Relaxed structures: CdZn2Se2Te

In CdZn2Se2Te, every Cd atom was replaced by Mg or Hg. Each began in the structure of CdZn2Se2Te, and the atoms and the lattice relaxed within its symmetry.

CdZn2Se2Te (P3m1), relaxed in PBEsol (VASP):
{"group": "P3m1", "cell": {"a": 4.192, "c": 10.294}, "sites": [["Cd", "1b", "1/3", "2/3", 0.3242], ["Se", "1a", 0, 0, 0.2285], ["Se", "1c", "2/3", "1/3", 0.9236], ["Te", "1b", "1/3", "2/3", 0.5951], ["Zn", "1a", 0, 0, 0.9917], ["Zn", "1c", "2/3", "1/3", 0.6868]]}

CdZn2Se2Te (P3m1), relaxed in PBE (GPAW):
{"group": "P3m1", "cell": {"a": 4.263, "c": 10.455}, "sites": [["Cd", "1b", "1/3", "2/3", 0.324], ["Se", "1a", 0, 0, 0.2294], ["Se", "1c", "2/3", "1/3", 0.923], ["Te", "1b", "1/3", "2/3", 0.5949], ["Zn", "1a", 0, 0, 0.9926], ["Zn", "1c", "2/3", "1/3", 0.686]]}

MgZn2Se2Te (P3m1), relaxed in PBEsol (VASP):
{"group": "P3m1", "cell": {"a": 4.163, "c": 10.229}, "sites": [["Mg", "1b", "1/3", "2/3", 0.3184], ["Se", "1a", 0, 0, 0.2346], ["Se", "1c", "2/3", "1/3", 0.9246], ["Te", "1b", "1/3", "2/3", 0.5915], ["Zn", "1a", 0, 0, 0.9948], ["Zn", "1c", "2/3", "1/3", 0.6861]]}

MgZn2Se2Te (P3m1), relaxed in PBE (GPAW):
{"group": "P3m1", "cell": {"a": 4.224, "c": 10.364}, "sites": [["Mg", "1b", "1/3", "2/3", 0.3181], ["Se", "1a", 0, 0, 0.2364], ["Se", "1c", "2/3", "1/3", 0.9243], ["Te", "1b", "1/3", "2/3", 0.5905], ["Zn", "1a", 0, 0, 0.9959], ["Zn", "1c", "2/3", "1/3", 0.6849]]}

HgZn2Se2Te (P3m1), relaxed in PBE (GPAW):
{"group": "P3m1", "cell": {"a": 4.281, "c": 10.49}, "sites": [["Hg", "1b", "1/3", "2/3", 0.3273], ["Se", "1a", 0, 0, 0.2265], ["Se", "1c", "2/3", "1/3", 0.9222], ["Te", "1b", "1/3", "2/3", 0.5965], ["Zn", "1a", 0, 0, 0.9912], ["Zn", "1c", "2/3", "1/3", 0.6863]]}

MgZn2Se2Te (P3m1), held on the lattice of CdZn2Se2Te, relaxed in PBEsol (VASP):
{"group": "P3m1", "cell": {"a": 4.192, "c": 10.293}, "sites": [["Mg", "1b", "1/3", "2/3", 0.3181], ["Se", "1a", 0, 0, 0.2346], ["Se", "1c", "2/3", "1/3", 0.9244], ["Te", "1b", "1/3", "2/3", 0.5919], ["Zn", "1a", 0, 0, 0.9949], ["Zn", "1c", "2/3", "1/3", 0.686]]}

MgZn2Se2Te (P3m1), held on the lattice of CdZn2Se2Te, relaxed in PBE (GPAW):
{"group": "P3m1", "cell": {"a": 4.263, "c": 10.456}, "sites": [["Mg", "1b", "1/3", "2/3", 0.3179], ["Se", "1a", 0, 0, 0.2363], ["Se", "1c", "2/3", "1/3", 0.924], ["Te", "1b", "1/3", "2/3", 0.591], ["Zn", "1a", 0, 0, 0.9961], ["Zn", "1c", "2/3", "1/3", 0.6847]]}
